Relaxed structures: Mg2CdZn3O6

In Mg2CdZn3O6, every O atom was replaced by S or Te. Each began in the structure of Mg2CdZn3O6, and the atoms and the lattice relaxed within its symmetry.

Mg2CdZn3O6 (P3m1), relaxed in r2SCAN (our DFT code):
{"group": "P3m1", "cell": {"a": 3.05, "c": 15.054}, "sites": [["Cd", "1a", 0, 0, 0.666], ["Mg", "1b", "1/3", "2/3", 0.0056], ["Mg", "1b", "1/3", "2/3", 0.4888], ["O", "1a", 0, 0, 0.4104], ["O", "1a", 0, 0, 0.9274], ["O", "1b", "1/3", "2/3", 0.2471], ["O", "1b", "1/3", "2/3", 0.7657], ["O", "1c", "2/3", "1/3", 0.0838], ["O", "1c", "2/3", "1/3", 0.5657], ["Zn", "1a", 0, 0, 0.166], ["Zn", "1c", "2/3", "1/3", 0.3283], ["Zn", "1c", "2/3", "1/3", 0.845]]}

Mg2CdZn3S6 (P3m1), unstable to distortion according to a learned potential, relaxed in r2SCAN (our DFT code):
{"group": "P3m1", "cell": {"a": 3.659, "c": 17.965}, "sites": [["Cd", "1a", 0, 0, 0.6679], ["Mg", "1b", "1/3", "2/3", 0.0037], ["Mg", "1b", "1/3", "2/3", 0.4927], ["S", "1a", 0, 0, 0.408], ["S", "1a", 0, 0, 0.9193], ["S", "1b", "1/3", "2/3", 0.2481], ["S", "1b", "1/3", "2/3", 0.7609], ["S", "1c", "2/3", "1/3", 0.0881], ["S", "1c", "2/3", "1/3", 0.5754], ["Zn", "1a", 0, 0, 0.1677], ["Zn", "1c", "2/3", "1/3", 0.3286], ["Zn", "1c", "2/3", "1/3", 0.8395]]}

Mg2CdZn3S6 (P3m1), unstable to distortion according to a learned potential, relaxed in PBEsol (our DFT code):
{"group": "P3m1", "cell": {"a": 3.633, "c": 17.826}, "sites": [["Cd", "1a", 0, 0, 0.6682], ["Mg", "1b", "1/3", "2/3", 0.0038], ["Mg", "1b", "1/3", "2/3", 0.4927], ["S", "1a", 0, 0, 0.4071], ["S", "1a", 0, 0, 0.9184], ["S", "1b", "1/3", "2/3", 0.248], ["S", "1b", "1/3", "2/3", 0.7611], ["S", "1c", "2/3", "1/3", 0.0889], ["S", "1c", "2/3", "1/3", 0.5761], ["Zn", "1a", 0, 0, 0.1678], ["Zn", "1c", "2/3", "1/3", 0.3285], ["Zn", "1c", "2/3", "1/3", 0.8394]]}

Mg2CdZn3S6 (P3m1), unstable to distortion according to a learned potential, relaxed in LDA (SIESTA):
{"group": "P3m1", "cell": {"a": 3.622, "c": 17.741}, "sites": [["Cd", "1a", 0, 0, 0.6682], ["Mg", "1b", "1/3", "2/3", 0.0035], ["Mg", "1b", "1/3", "2/3", 0.493], ["S", "1a", 0, 0, 0.4075], ["S", "1a", 0, 0, 0.9183], ["S", "1b", "1/3", "2/3", 0.2482], ["S", "1b", "1/3", "2/3", 0.7606], ["S", "1c", "2/3", "1/3", 0.0889], ["S", "1c", "2/3", "1/3", 0.5767], ["Zn", "1a", 0, 0, 0.1678], ["Zn", "1c", "2/3", "1/3", 0.3285], ["Zn", "1c", "2/3", "1/3", 0.8389]]}

Mg2CdZn3Te6 (P3m1), unstable to distortion according to a learned potential, relaxed in r2SCAN (our DFT code):
{"group": "P3m1", "cell": {"a": 4.138, "c": 20.458}, "sites": [["Cd", "1a", 0, 0, 0.6683], ["Mg", "1b", "1/3", "2/3", 0.0029], ["Mg", "1b", "1/3", "2/3", 0.4947], ["Te", "1a", 0, 0, 0.4082], ["Te", "1a", 0, 0, 0.9167], ["Te", "1b", "1/3", "2/3", 0.2485], ["Te", "1b", "1/3", "2/3", 0.7585], ["Te", "1c", "2/3", "1/3", 0.0888], ["Te", "1c", "2/3", "1/3", 0.5788], ["Zn", "1a", 0, 0, 0.1682], ["Zn", "1c", "2/3", "1/3", 0.3291], ["Zn", "1c", "2/3", "1/3", 0.8373]]}

Mg2CdZn3Te6 (P3m1), unstable to distortion according to a learned potential, relaxed in PBEsol (our DFT code):
{"group": "P3m1", "cell": {"a": 4.086, "c": 20.308}, "sites": [["Cd", "1a", 0, 0, 0.6687], ["Mg", "1b", "1/3", "2/3", 0.0032], ["Mg", "1b", "1/3", "2/3", 0.4942], ["Te", "1a", 0, 0, 0.407], ["Te", "1a", 0, 0, 0.9158], ["Te", "1b", "1/3", "2/3", 0.2485], ["Te", "1b", "1/3", "2/3", 0.7586], ["Te", "1c", "2/3", "1/3", 0.09], ["Te", "1c", "2/3", "1/3", 0.5796], ["Zn", "1a", 0, 0, 0.1686], ["Zn", "1c", "2/3", "1/3", 0.3284], ["Zn", "1c", "2/3", "1/3", 0.8373]]}
